Relaxed structures: NaSnP

One point defect at a time was put into NaSnP: Na vacancy; Sn-on-Na antisite; P interstitial. The perfect cell has 24 atoms. Its lattice was held, and the atoms relaxed.

A neutral Na vacancy in NaSnP (P63mc), 24-atom cell, relaxed in r2SCAN (VASP):
{"group": "P3m1", "cell": {"a": 7.8, "c": 11.615}, "sites": [["Na", "1c", "2/3", "1/3", 0.7816], ["Na", "3d", 0.1662, 0.3324, 0.7777], ["Na", "3d", 0.5003, 0.0007, 0.2767], ["P", "1a", 0, 0, 0.6094], ["P", "1c", "2/3", "1/3", 0.1099], ["P", "3d", 0.1684, 0.3368, 0.1101], ["P", "3d", 0.5005, 0.001, 0.6155], ["Sn", "1b", "1/3", "2/3", 0.5062], ["Sn", "1b", "1/3", "2/3", 0.9967], ["Sn", "3d", 0.3306, 0.1653, 0.0014], ["Sn", "3d", 0.3351, 0.1675, 0.4998]]}

A neutral Na vacancy in NaSnP (P63mc), 24-atom cell, relaxed in LDA (VASP):
{"group": "P3m1", "cell": {"a": 7.671, "c": 11.382}, "sites": [["Na", "1c", "2/3", "1/3", 0.7823], ["Na", "3d", 0.1656, 0.3313, 0.779], ["Na", "3d", 0.5006, 0.0013, 0.2783], ["P", "1a", 0, 0, 0.6091], ["P", "1c", "2/3", "1/3", 0.1105], ["P", "3d", 0.1685, 0.3371, 0.1121], ["P", "3d", 0.5007, 0.0015, 0.616], ["Sn", "1b", "1/3", "2/3", 0.5039], ["Sn", "1b", "1/3", "2/3", 0.9949], ["Sn", "3d", 0.3298, 0.1649, 0.9999], ["Sn", "3d", 0.3354, 0.1677, 0.497]]}

A neutral Sn-on-Na antisite in NaSnP (P63mc), 24-atom cell, relaxed in r2SCAN (VASP):
{"group": "P3m1", "cell": {"a": 7.8, "c": 11.615}, "sites": [["Na", "1c", "2/3", "1/3", 0.7731], ["Na", "3d", 0.1666, 0.3332, 0.7775], ["Na", "3d", 0.5003, 0.0006, 0.2772], ["P", "1a", 0, 0, 0.6149], ["P", "1c", "2/3", "1/3", 0.1127], ["P", "3d", 0.0029, 0.5015, 0.6113], ["P", "3d", 0.1617, 0.3235, 0.1168], ["Sn", "1a", 0, 0, 0.2794], ["Sn", "1b", "1/3", "2/3", 0.0073], ["Sn", "1b", "1/3", "2/3", 0.4968], ["Sn", "3d", 0.3301, 0.1651, 0.5], ["Sn", "3d", 0.3359, 0.168, 0.998]]}

A neutral Sn-on-Na antisite in NaSnP (P63mc), 24-atom cell, relaxed in LDA (VASP):
{"group": "P3m1", "cell": {"a": 7.671, "c": 11.382}, "sites": [["Na", "1c", "2/3", "1/3", 0.7744], ["Na", "3d", 0.1676, 0.3351, 0.7794], ["Na", "3d", 0.5004, 0.0009, 0.278], ["P", "1a", 0, 0, 0.6175], ["P", "1c", "2/3", "1/3", 0.1139], ["P", "3d", 0.003, 0.5015, 0.6107], ["P", "3d", 0.1615, 0.3231, 0.1182], ["Sn", "1a", 0, 0, 0.2819], ["Sn", "1b", "1/3", "2/3", 0.0065], ["Sn", "1b", "1/3", "2/3", 0.4927], ["Sn", "3d", 0.3281, 0.1641, 0.4977], ["Sn", "3d", 0.3358, 0.1679, 0.9958]]}

A neutral P interstitial in NaSnP (P63mc), 24-atom cell, spin-polarized, relaxed in r2SCAN (VASP):
{"group": "P3m1", "cell": {"a": 7.8, "c": 11.615}, "sites": [["Na", "1a", 0, 0, 0.7767], ["Na", "1b", "1/3", "2/3", 0.2821], ["Na", "3d", 0.3912, 0.1956, 0.2864], ["Na", "3d", 0.5048, 0.0097, 0.7795], ["P", "1a", 0, 0, 0.1138], ["P", "1a", 0, 0, 0.2943], ["P", "1b", "1/3", "2/3", 0.6417], ["P", "3d", 0.0018, 0.5009, 0.1114], ["P", "3d", 0.329, 0.1645, 0.6144], ["Sn", "1c", "2/3", "1/3", 0.5111], ["Sn", "1c", "2/3", "1/3", 0.9993], ["Sn", "3d", 0.1677, 0.3354, 0.9993], ["Sn", "3d", 0.1761, 0.3521, 0.5077]]}

A neutral P interstitial in NaSnP (P63mc), 24-atom cell, spin-polarized, relaxed in LDA (VASP):
{"group": "P3m1", "cell": {"a": 7.671, "c": 11.382}, "sites": [["Na", "1a", 0, 0, 0.7774], ["Na", "1b", "1/3", "2/3", 0.2813], ["Na", "3d", 0.3919, 0.1959, 0.2845], ["Na", "3d", 0.5063, 0.0126, 0.7795], ["P", "1a", 0, 0, 0.1256], ["P", "1a", 0, 0, 0.3125], ["P", "1b", "1/3", "2/3", 0.6434], ["P", "3d", 0.003, 0.5015, 0.1104], ["P", "3d", 0.327, 0.1635, 0.6134], ["Sn", "1c", "2/3", "1/3", 0.5087], ["Sn", "1c", "2/3", "1/3", 0.9965], ["Sn", "3d", 0.1637, 0.3274, 0.9989], ["Sn", "3d", 0.1766, 0.3532, 0.5032]]}
